Tetragonal Ba2Al7Ge from first principles

The starting structure is a calculated one from the Alexandria database (agm005840863).

We optimised the atoms and lattice with plane-wave r2SCAN in our DFT code, keeping the symmetry. For comparison we relaxed it with PBEsol (our DFT code) and the machine-learned potential PET-OMat-S.

Computing times, on virtual CPUs of a shared AMD EPYC server
Method | k-points | One run
r2SCAN (our DFT code) | 8×8×3 | 50 s on 1 CPU
PBEsol (our DFT code) | 8×8×3 | 27 s on 1 CPU
OFR2 (VASP) | 8×8×3 | not given
r2SCAN+SOC (our DFT code) | 8×8×3 | 85 s on 1 CPU
HSE06 (our DFT code) | 8×8×3 | 55 s on 4 CPUs
PET-OMat-S | n/a | under 1 s on 1 CPU
One run is the wall time to compute the 10-atom cell from scratch, at fixed geometry with those k-points, plus any analysis of its bands, orbitals and charges, which differs between methods.

The resistivity is only the part that phonons cause in a perfect, ordered crystal, by the Boltzmann equation with harmonic phonons and no thermal expansion. In tests, half of 74 compounds measured 1.1 to 2 times r2SCAN's value, or 1.2 to 2.1 times PBEsol's, in part from their defects. A quarter measured more, carbides often several times as much, and a few about a third less than was computed. The mean over directions is the inverse of the mean conductivity, and is near a polycrystal's value.

data_Ba2Al7Ge
_symmetry_space_group_name_H-M 'P-4m2'
_symmetry_Int_Tables_number 115
_cell_length_a 4.628
_cell_length_b 4.628
_cell_length_c 11.034
_cell_angle_alpha 90
_cell_angle_beta 90
_cell_angle_gamma 90
loop_
_atom_site_label
_atom_site_fract_x
_atom_site_fract_y
_atom_site_fract_z
Al1 0 0 0
Al2 0.5 0.5 0
Al3 0.5 0.5 0.5
Al4 0.5 0 0.376
Al5 0.5 0 0.1311
Ge1 0 0 0.5
Ba1 0 0.5 0.2533

Method | Formation energy (eV/atom) | Volume per atom (Å³) | Resistivity from phonons at 300 K (mean over directions), in μΩ cm | Bulk modulus (GPa)
r2SCAN | −0.294 | 23.63 | 24.3 | n/a
PBEsol | −0.274 | 22.92 | 24.8 | 56
PET-OMat-S | −0.253 | 23.82 | n/a | 51

It has no band gap in r2SCAN, and the states at the Fermi level are mainly Al p. It has none in HSE06 either.

At 0 K, r2SCAN finds no imaginary vibration in a supercell of 180 atoms.